Monoclinic InGa5N2As4 from first principles

InGa5N2As4 was derived from InGa5P2As4 (Pm; itself made from GaAs by substitution) by replacing P by N.

How was it computed?
We optimised the atoms and lattice with plane-wave PBEsol in VASP, keeping the symmetry. For comparison we relaxed it with the machine-learned potential PET-OMAD-S.

Computing times, on virtual CPUs of a shared server
Method | k-points | One run
PBEsol (VASP) | 5×8×3 | 2.9 min on 4 CPUs
rSCAN (VASP) | 5×8×3 | 5.4 min on 6 CPUs
PET-OMAD-S | n/a | under 1 s on 1 CPU
One run is the wall time to compute the 12-atom cell from scratch, at fixed geometry with those k-points, plus any analysis of its bands, orbitals and charges, which differs between methods.

The density of states is a broadened average over interpolated bands, and can be 20% or more from the value at the Fermi level itself.

Where are the atoms?
data_InGa5N2As4
_symmetry_space_group_name_H-M 'Pm'
_symmetry_Int_Tables_number 6
_cell_length_a 6.562
_cell_length_b 3.806
_cell_length_c 9.201
_cell_angle_alpha 90
_cell_angle_beta 90.13
_cell_angle_gamma 90
loop_
_atom_site_label
_atom_site_fract_x
_atom_site_fract_y
_atom_site_fract_z
N1 0.5171 0.5 0.7555
N2 0.8051 0.5 0.0897
Ga1 0.6401 0 0.6846
Ga2 0.3319 0 0.3233
Ga3 0.5379 0.5 0.9775
Ga4 0.222 0.5 0.6872
Ga5 0.8123 0.5 0.3046
As1 0.0055 0 0.7495
As2 0.6613 0 0.4208
As3 0.3519 0 0.0656
As4 0.1568 0.5 0.416
In1 0.9583 0 0.0256

What does the calculation predict?
Property | PBEsol | PET-OMAD-S
Formation energy (eV/atom) | −0.142 | −0.151
Volume per atom (Å³) | 19.15 | 19.17
Bulk modulus (GPa) | n/a | 82
Density of states within 0.4 eV of E_F (states/eV per atom) | 0.11 | n/a

It has no band gap in PBEsol.

What is known of its stability?
At 0 K, PET-OMAD-S finds no imaginary vibration in a supercell of 48 atoms.